Relaxed structures: Ta3NbC4

A uniaxial stress strained Ta3NbC4 along [100]. Positive strain is tensile. The atoms and the rest of the lattice relaxed, so that the only stress is the imposed one.

Ta3NbC4 (I4/mmm), -0.75% uniaxial strain along [100], relaxed in PBEsol (GPAW):
{"group": "Immm", "cell": {"a": 4.407, "b": 4.444, "c": 8.906}, "sites": [["C", "2b", 0, 0.5, 0.5], ["C", "2d", 0, 0.5, 0], ["C", "4i", 0, 0, 0.2513], ["Nb", "2a", 0, 0, 0], ["Ta", "2c", 0, 0, 0.5], ["Ta", "4j", 0, 0.5, 0.25]]}

Ta3NbC4 (I4/mmm), -1.5% uniaxial strain along [100], relaxed in PBEsol (GPAW):
{"group": "Immm", "cell": {"a": 4.373, "b": 4.448, "c": 8.914}, "sites": [["C", "2b", 0, 0.5, 0.5], ["C", "2d", 0, 0.5, 0], ["C", "4i", 0, 0, 0.2513], ["Nb", "2a", 0, 0, 0], ["Ta", "2c", 0, 0, 0.5], ["Ta", "4j", 0, 0.5, 0.25]]}

Ta3NbC4 (I4/mmm), -2.25% uniaxial strain along [100], relaxed in PBEsol (GPAW):
{"group": "Immm", "cell": {"a": 4.34, "b": 4.453, "c": 8.922}, "sites": [["C", "2b", 0, 0.5, 0.5], ["C", "2d", 0, 0.5, 0], ["C", "4i", 0, 0, 0.2513], ["Nb", "2a", 0, 0, 0], ["Ta", "2c", 0, 0, 0.5], ["Ta", "4j", 0, 0.5, 0.25]]}

Ta3NbC4 (I4/mmm), -2.25% uniaxial strain along [100], other dimensions held, relaxed in PBEsol (GPAW):
{"group": "Immm", "cell": {"a": 4.34, "b": 4.44, "c": 8.898}, "sites": [["C", "2b", 0, 0.5, 0.5], ["C", "2d", 0, 0.5, 0], ["C", "4i", 0, 0, 0.2512], ["Nb", "2a", 0, 0, 0], ["Ta", "2c", 0, 0, 0.5], ["Ta", "4j", 0, 0.5, 0.25]]}
